Trigonal Hg2AsF from first principles

This crystal was built from Hg2AsCl (R3m; itself made from CdTe by substitution) by replacing Cl by F.

Method
Structure relaxed by PBEsol in the program Quantum ESPRESSO. Relaxed separately: the machine-learned potential PET-MAD-S 1.6.

Computing times, on virtual CPUs of a shared server
Method | k-points | One run
PBEsol (Quantum ESPRESSO) | 10×10×10 | 1.7 min on 4 CPUs
PET-MAD-S 1.6 | n/a | under 1 s on 1 CPU
One run is the wall time to compute the 4-atom cell from scratch, at fixed geometry with those k-points, plus any analysis of its bands, orbitals and charges, which differs between methods.

A machine-learned potential finds that this structure, once disturbed, distorts and gains at least 108 meV per atom. The density of states is a broadened average over interpolated bands, and can be 20% or more from the value at the Fermi level itself. In a related crystal, the mean Fermi velocity still moved on a denser k-mesh. The Fermi velocity is from interpolated bands, which at times puts it 10 to 20% too low.

Structure
The crystal is trigonal (R3m). Its primitive cell in POSCAR format:
Hg2AsF
1.0
-4.399 0 0
2.1995 -3.8096 0
2.1995 1.2699 5.8054
F As Hg
1 1 2
Direct
0.7425 0.3712 0.1137
0.721 0.8605 0.5816
0.0127 0.0064 0.0191
0.0238 0.5119 0.5356

Properties
Formation energy (eV/atom): PBEsol gives −0.365, PET-MAD-S 1.6 gives −0.453
Volume per atom (Å³): PBEsol gives 24.32, PET-MAD-S 1.6 gives 25.00
Density of states at E_F (states/eV per atom): PBEsol gives 0.23
Mean Fermi velocity (10⁵ m/s): PBEsol gives 5.3

It has no band gap in PBEsol. Local-orbital RPBE in the program SIESTA disagrees on the volume per atom, giving 28.32 Å³.

Stability
At 0 K, PET-MAD-S 1.6 finds almost no stiffness against one strain.